Crystal record: Mg4SnTe5 (Imm2)

Mg4SnTe5 was built from Cd4SnTe5 (Imm2; itself made from PbCd4Te5 by substitution) by replacing Cd by Mg.

r2SCAN: meta-GGA DFT (VASP), gave the structure
HSE06: hybrid DFT (VASP), at the r2SCAN geometry
PBEsol: plane-wave DFT (VASP), relaxed for itself
PET-OMat-S: machine-learned potential, relaxed for itself

Computing times, on virtual CPUs of a shared Intel Xeon server
Method | k-points | One run
r2SCAN (VASP) | 7×7×7 | not given
r2SCAN (GPAW) | 7×7×7 | 40 min on 8 CPUs
PBEsol (VASP) | 7×7×7 | not given
HSE06 (VASP) | 3×3×3 | not given
PET-OMat-S | n/a | under 1 s on 1 CPU
One run is the wall time to compute the 10-atom cell from scratch, at fixed geometry with those k-points, plus any analysis of its bands, orbitals and charges, which differs between methods.

Spin-orbit coupling is left out of the properties listed below, though the crystal holds Te.

The crystal is orthorhombic (Imm2). Its primitive cell in POSCAR format:
Mg4SnTe5
1.0
-4.5785 0 0
0 0 -6.5308
2.2893 -11.9826 -3.2654
Mg Sn Te
4 1 5
Direct
0.3935 0.6066 0.7869
0.794 0.2 0.588
0.206 0.788 0.412
0.6065 0.3936 0.2131
0 0.9939 0
0.8876 0.8539 0.7751
0.3004 0.44 0.6008
0.6996 0.0408 0.3992
0.1124 0.629 0.2249
0.5 0.3042 0

Mg has 4 Te at 2.78 to 2.86 Å; Sn has 4 Te at 3.06 to 3.16 Å.

At 0 K, PET-OMat-S finds a vibration that is very soft or unstable.

Property | r2SCAN | HSE06 | PBEsol | PET-OMat-S
Band gap (eV) | 1.43 | 1.74 | 1.17 | n/a
Formation energy (eV/atom) | −0.821 | n/a | −0.629 | −0.702
Volume per atom (Å³) | 35.83 | n/a | 35.34 | 36.69
Bulk modulus (GPa) | n/a | n/a | n/a | 31
Harmonic-mean electron mass (m_e) | 0.702 | n/a | 0.626 | n/a

In r2SCAN the gap is indirect; the valence edge is mainly Te p and Sn s; the conduction edge is mainly Sn p and Te p.